Relaxed structures: Bi5SbS4Te5

In Bi5SbS4Te5, one S atom in 12 (site 1 of 4) was replaced by N, As or Br. All runs used one cell of 45 atoms, in which the atoms and the lattice relaxed.

Bi5SbS4Te5 (P3m1), relaxed in rVV10:
{"group": "P3m1", "cell": {"a": 4.297, "c": 29.505}, "sites": [["Bi", "1a", 0, 0, 0.3921], ["Bi", "1a", 0, 0, 0.5891], ["Bi", "1b", "1/3", "2/3", 0.0798], ["Bi", "1c", "2/3", "1/3", 0.7359], ["Bi", "1c", "2/3", "1/3", 0.9331], ["S", "1a", 0, 0, 0.7817], ["S", "1c", "2/3", "1/3", 0.1252], ["S", "1c", "2/3", "1/3", 0.3326], ["S", "1c", "2/3", "1/3", 0.544], ["Sb", "1b", "1/3", "2/3", 0.2745], ["Te", "1a", 0, 0, 0.0074], ["Te", "1a", 0, 0, 0.2158], ["Te", "1b", "1/3", "2/3", 0.4539], ["Te", "1b", "1/3", "2/3", 0.6633], ["Te", "1b", "1/3", "2/3", 0.8715]]}

Bi5SbS4Te5 (P3m1), relaxed in r2SCAN+D3(BJ):
{"group": "P3m1", "cell": {"a": 4.211, "c": 29.766}, "sites": [["Bi", "1a", 0, 0, 0.3905], ["Bi", "1a", 0, 0, 0.5909], ["Bi", "1b", "1/3", "2/3", 0.0779], ["Bi", "1c", "2/3", "1/3", 0.7342], ["Bi", "1c", "2/3", "1/3", 0.9349], ["S", "1a", 0, 0, 0.7786], ["S", "1c", "2/3", "1/3", 0.1219], ["S", "1c", "2/3", "1/3", 0.3324], ["S", "1c", "2/3", "1/3", 0.5471], ["Sb", "1b", "1/3", "2/3", 0.2765], ["Te", "1a", 0, 0, 0.0071], ["Te", "1a", 0, 0, 0.2192], ["Te", "1b", "1/3", "2/3", 0.4508], ["Te", "1b", "1/3", "2/3", 0.6631], ["Te", "1b", "1/3", "2/3", 0.8747]]}

Bi5SbS4Te5 (P3m1), relaxed in HSE06+D3(BJ):
{"group": "P3m1", "cell": {"a": 4.148, "c": 28.701}, "sites": [["Bi", "1a", 0, 0, 0.3913], ["Bi", "1a", 0, 0, 0.5895], ["Bi", "1b", "1/3", "2/3", 0.7358], ["Bi", "1b", "1/3", "2/3", 0.9335], ["Bi", "1c", "2/3", "1/3", 0.0795], ["S", "1a", 0, 0, 0.782], ["S", "1b", "1/3", "2/3", 0.1253], ["S", "1b", "1/3", "2/3", 0.332], ["S", "1b", "1/3", "2/3", 0.5442], ["Sb", "1c", "2/3", "1/3", 0.2751], ["Te", "1a", 0, 0, 0.0073], ["Te", "1a", 0, 0, 0.2161], ["Te", "1c", "2/3", "1/3", 0.4536], ["Te", "1c", "2/3", "1/3", 0.6633], ["Te", "1c", "2/3", "1/3", 0.8715]]}

N substituting for S (site 1 of 4) in Bi5SbS4Te5 (P3m1), 1 in 12, relaxed in rVV10:
{"group": "P31m", "cell": {"a": 7.391, "c": 29.334}, "sites": [["Bi", "1a", 0, 0, 0.4041], ["Bi", "1a", 0, 0, 0.6066], ["Bi", "2b", "1/3", "2/3", 0.4087], ["Bi", "2b", "1/3", "2/3", 0.6065], ["Bi", "3c", 0, 0.294, 0.2576], ["Bi", "3c", 0, 0.3333, 0.0709], ["Bi", "3c", 0, 0.6655, 0.9221], ["N", "1a", 0, 0, 0.2303], ["S", "2b", "1/3", "2/3", 0.2148], ["S", "3c", 0, 0.3321, 0.4546], ["S", "3c", 0, 0.3333, 0.6679], ["S", "3c", 0, 0.3337, 0.875], ["Sb", "3c", 0, 0.6665, 0.7263], ["Te", "1a", 0, 0, 0.7858], ["Te", "1a", 0, 0, 0.9949], ["Te", "2b", "1/3", "2/3", 0.7858], ["Te", "2b", "1/3", "2/3", 0.9938], ["Te", "3c", 0, 0.6578, 0.3348], ["Te", "3c", 0, 0.6668, 0.5442], ["Te", "3c", 0, 0.6698, 0.133]]}

N substituting for S (site 1 of 4) in Bi5SbS4Te5 (P3m1), 1 in 12, relaxed in r2SCAN+D3(BJ):
{"group": "P31m", "cell": {"a": 7.243, "c": 29.364}, "sites": [["Bi", "1a", 0, 0, 0.4027], ["Bi", "1a", 0, 0, 0.6075], ["Bi", "2b", "1/3", "2/3", 0.407], ["Bi", "2b", "1/3", "2/3", 0.6074], ["Bi", "3c", 0, 0.2938, 0.2586], ["Bi", "3c", 0, 0.3328, 0.07], ["Bi", "3c", 0, 0.6653, 0.9238], ["N", "1a", 0, 0, 0.2323], ["S", "2b", "1/3", "2/3", 0.2166], ["S", "3c", 0, 0.3329, 0.4524], ["S", "3c", 0, 0.3333, 0.6681], ["S", "3c", 0, 0.3341, 0.8777], ["Sb", "3c", 0, 0.6665, 0.7246], ["Te", "1a", 0, 0, 0.7831], ["Te", "1a", 0, 0, 0.9956], ["Te", "2b", "1/3", "2/3", 0.7831], ["Te", "2b", "1/3", "2/3", 0.9943], ["Te", "3c", 0, 0.6591, 0.3347], ["Te", "3c", 0, 0.6668, 0.5462], ["Te", "3c", 0, 0.6694, 0.1312]]}

N substituting for S (site 1 of 4) in Bi5SbS4Te5 (P3m1), 1 in 12, relaxed in HSE06+D3(BJ):
{"group": "P31m", "cell": {"a": 7.121, "c": 28.518}, "sites": [["Bi", "1a", 0, 0, 0.3931], ["Bi", "1a", 0, 0, 0.5965], ["Bi", "2b", "1/3", "2/3", 0.3931], ["Bi", "2b", "1/3", "2/3", 0.5919], ["Bi", "3c", 0, 0.2949, 0.7424], ["Bi", "3c", 0, 0.3333, 0.9289], ["Bi", "3c", 0, 0.6656, 0.0775], ["N", "1a", 0, 0, 0.7702], ["S", "2b", "1/3", "2/3", 0.7861], ["S", "3c", 0, 0.331, 0.5453], ["S", "3c", 0, 0.3332, 0.3316], ["S", "3c", 0, 0.3336, 0.1252], ["Sb", "3c", 0, 0.6666, 0.2742], ["Te", "1a", 0, 0, 0.0047], ["Te", "1a", 0, 0, 0.2142], ["Te", "2b", "1/3", "2/3", 0.0058], ["Te", "2b", "1/3", "2/3", 0.2142], ["Te", "3c", 0, 0.6563, 0.6658], ["Te", "3c", 0, 0.6667, 0.4561], ["Te", "3c", 0, 0.6699, 0.8661]]}

As substituting for S (site 1 of 4) in Bi5SbS4Te5 (P3m1), 1 in 12, relaxed in rVV10:
{"group": "P31m", "cell": {"a": 7.434, "c": 29.457}, "sites": [["As", "1a", 0, 0, 0.7907], ["Bi", "1a", 0, 0, 0.3923], ["Bi", "1a", 0, 0, 0.5907], ["Bi", "2b", "1/3", "2/3", 0.3925], ["Bi", "2b", "1/3", "2/3", 0.5889], ["Bi", "3c", 0, 0.3337, 0.0798], ["Bi", "3c", 0, 0.6673, 0.9324], ["Bi", "3c", 0, 0.6718, 0.7372], ["S", "2b", "1/3", "2/3", 0.7824], ["S", "3c", 0, 0.6621, 0.543], ["S", "3c", 0, 0.6661, 0.1259], ["S", "3c", 0, 0.6662, 0.3317], ["Sb", "3c", 0, 0.3332, 0.2739], ["Te", "1a", 0, 0, 0.0079], ["Te", "1a", 0, 0, 0.215], ["Te", "2b", "1/3", "2/3", 0.0079], ["Te", "2b", "1/3", "2/3", 0.215], ["Te", "3c", 0, 0.3283, 0.6613], ["Te", "3c", 0, 0.3324, 0.4541], ["Te", "3c", 0, 0.333, 0.8706]]}

As substituting for S (site 1 of 4) in Bi5SbS4Te5 (P3m1), 1 in 12, relaxed in r2SCAN+D3(BJ):
{"group": "P31m", "cell": {"a": 7.282, "c": 29.516}, "sites": [["As", "1a", 0, 0, 0.7891], ["Bi", "1a", 0, 0, 0.3912], ["Bi", "1a", 0, 0, 0.5927], ["Bi", "2b", "1/3", "2/3", 0.3915], ["Bi", "2b", "1/3", "2/3", 0.591], ["Bi", "3c", 0, 0.3335, 0.0776], ["Bi", "3c", 0, 0.6669, 0.933], ["Bi", "3c", 0, 0.6732, 0.7365], ["S", "2b", "1/3", "2/3", 0.7807], ["S", "3c", 0, 0.6621, 0.5459], ["S", "3c", 0, 0.6661, 0.1227], ["S", "3c", 0, 0.6663, 0.3315], ["Sb", "3c", 0, 0.3333, 0.2755], ["Te", "1a", 0, 0, 0.0069], ["Te", "1a", 0, 0, 0.2176], ["Te", "2b", "1/3", "2/3", 0.0069], ["Te", "2b", "1/3", "2/3", 0.2176], ["Te", "3c", 0, 0.3289, 0.662], ["Te", "3c", 0, 0.3326, 0.452], ["Te", "3c", 0, 0.3329, 0.8722]]}

As substituting for S (site 1 of 4) in Bi5SbS4Te5 (P3m1), 1 in 12, relaxed in HSE06+D3(BJ):
{"group": "P31m", "cell": {"a": 7.159, "c": 28.621}, "sites": [["As", "1a", 0, 0, 0.7922], ["Bi", "1a", 0, 0, 0.392], ["Bi", "1a", 0, 0, 0.5913], ["Bi", "2b", "1/3", "2/3", 0.3923], ["Bi", "2b", "1/3", "2/3", 0.5897], ["Bi", "3c", 0, 0.3335, 0.0791], ["Bi", "3c", 0, 0.6671, 0.9318], ["Bi", "3c", 0, 0.6729, 0.7376], ["S", "2b", "1/3", "2/3", 0.7837], ["S", "3c", 0, 0.6629, 0.5429], ["S", "3c", 0, 0.6658, 0.126], ["S", "3c", 0, 0.6663, 0.3312], ["Sb", "3c", 0, 0.3333, 0.2743], ["Te", "1a", 0, 0, 0.007], ["Te", "1a", 0, 0, 0.2149], ["Te", "2b", "1/3", "2/3", 0.0073], ["Te", "2b", "1/3", "2/3", 0.2149], ["Te", "3c", 0, 0.3297, 0.6621], ["Te", "3c", 0, 0.3325, 0.4546], ["Te", "3c", 0, 0.3328, 0.8693]]}

Br substituting for S (site 1 of 4) in Bi5SbS4Te5 (P3m1), 1 in 12, relaxed in rVV10:
{"group": "P31m", "cell": {"a": 7.49, "c": 29.562}, "sites": [["Bi", "1a", 0, 0, 0.3903], ["Bi", "1a", 0, 0, 0.5741], ["Bi", "2b", "1/3", "2/3", 0.3912], ["Bi", "2b", "1/3", "2/3", 0.5899], ["Bi", "3c", 0, 0.3328, 0.9363], ["Bi", "3c", 0, 0.364, 0.7318], ["Bi", "3c", 0, 0.6671, 0.0818], ["Br", "1a", 0, 0, 0.7848], ["S", "2b", "1/3", "2/3", 0.7798], ["S", "3c", 0, 0.3331, 0.1265], ["S", "3c", 0, 0.3355, 0.3323], ["S", "3c", 0, 0.3512, 0.5433], ["Sb", "3c", 0, 0.6665, 0.2744], ["Te", "1a", 0, 0, 0.0102], ["Te", "1a", 0, 0, 0.2162], ["Te", "2b", "1/3", "2/3", 0.0097], ["Te", "2b", "1/3", "2/3", 0.2163], ["Te", "3c", 0, 0.6638, 0.8752], ["Te", "3c", 0, 0.6694, 0.4522], ["Te", "3c", 0, 0.6805, 0.663]]}
